Relaxed structures: Rh3Al4

Films of Rh3Al4 were cut with (0001) or (10-11) faces. Each has the bulk's composition, and bare surfaces. The in-plane lattice was held at the bulk's, and all atoms relaxed.

Rh3Al4 (R-3m), relaxed in r2SCAN+D3(BJ)-ATM:
{"group": "R-3m", "cell": {"a": 4.175, "c": 20.146}, "sites": [["Al", "6c", 0, 0, 0.1291], ["Al", "6c", 0, 0, 0.3816], ["Rh", "3a", 0, 0, 0], ["Rh", "6c", 0, 0, 0.2526]]}

The (0001) surface of Rh3Al4 (R-3m), 13.4 Å film, relaxed in r2SCAN+D3(BJ)-ATM:
14
Lattice="4.1752 0 0 -2.0876 3.6159 0 0 0 24.9211" pbc="T T F"
Al 2.088 1.205 6.63
Rh 0 0 7.467
Al 0 2.411 8.103
Rh 2.088 1.205 9.137
Al 0 0 10.045
Rh 0 2.411 10.718
Al 2.088 1.205 11.72
Al 0 2.411 13.201
Rh 2.088 1.205 14.203
Al 0 0 14.876
Rh 0 2.411 15.784
Al 2.088 1.205 16.818
Rh 0 0 17.455
Al 0 2.411 18.291

The (10-11) surface of Rh3Al4 (R-3m), 10.7 Å film, relaxed in r2SCAN:
21
Lattice="4.1869 0 0 -2.0935 6.8436 0 0 0 22.8457" pbc="T T F"
Al 2.093 5.671 6.651
Rh 0 1.251 7.069
Al 0 3.632 7.614
Rh 0 6.167 7.791
Al 2.093 1.867 8.291
Rh 2.093 4.374 8.759
Al 0 0.152 9.225
Al 0 4.874 10.067
Rh 2.093 0.533 10.531
Al 2.093 2.989 10.953
Rh 2.093 5.56 11.423
Al 0 1.287 11.893
Rh 0 3.743 12.315
Al 0 6.246 12.779
Al 2.093 4.124 13.62
Rh 2.093 6.746 14.087
Al 0 2.409 14.555
Rh 0 4.953 15.054
Al 2.093 0.645 15.232
Rh 2.093 3.026 15.777
Al 2.093 5.449 16.195

The (10-11) surface of Rh3Al4 (R-3m), 10.7 Å film, relaxed in PBEsol:
21
Lattice="4.1801 0 0 -2.09 6.8253 0 0 0 22.8457" pbc="T T F"
Al 2.09 5.649 6.645
Rh 0 1.237 7.076
Al 0 3.621 7.605
Rh 0 6.153 7.805
Al 2.09 1.866 8.286
Rh 2.09 4.366 8.764
Al 0 0.152 9.232
Al 0 4.853 10.067
Rh 2.09 0.528 10.532
Al 2.09 2.98 10.949
Rh 2.09 5.545 11.423
Al 0 1.285 11.897
Rh 0 3.738 12.313
Al 0 6.237 12.779
Al 2.09 4.113 13.613
Rh 2.09 6.724 14.082
Al 0 2.4 14.56
Rh 0 4.938 15.041
Al 2.09 0.645 15.241
Rh 2.09 3.028 15.769
Al 2.09 5.442 16.201

The (10-11) surface of Rh3Al4 (R-3m), 10.7 Å film, relaxed in r2SCAN+D3(BJ)-ATM:
21
Lattice="4.1752 0 0 -2.0876 6.8228 0 0 0 22.8457" pbc="T T F"
Al 2.088 5.645 6.655
Rh 0 1.244 7.071
Al 0 3.618 7.62
Rh 0 6.147 7.798
Al 2.088 1.863 8.299
Rh 2.088 4.359 8.767
Al 0 0.152 9.229
Al 0 4.854 10.071
Rh 2.088 0.531 10.53
Al 2.088 2.978 10.957
Rh 2.088 5.543 11.423
Al 0 1.286 11.889
Rh 0 3.733 12.315
Al 0 6.233 12.775
Al 2.088 4.111 13.617
Rh 2.088 6.728 14.079
Al 0 2.401 14.547
Rh 0 4.939 15.048
Al 2.088 0.645 15.226
Rh 2.088 3.019 15.775
Al 2.088 5.442 16.191
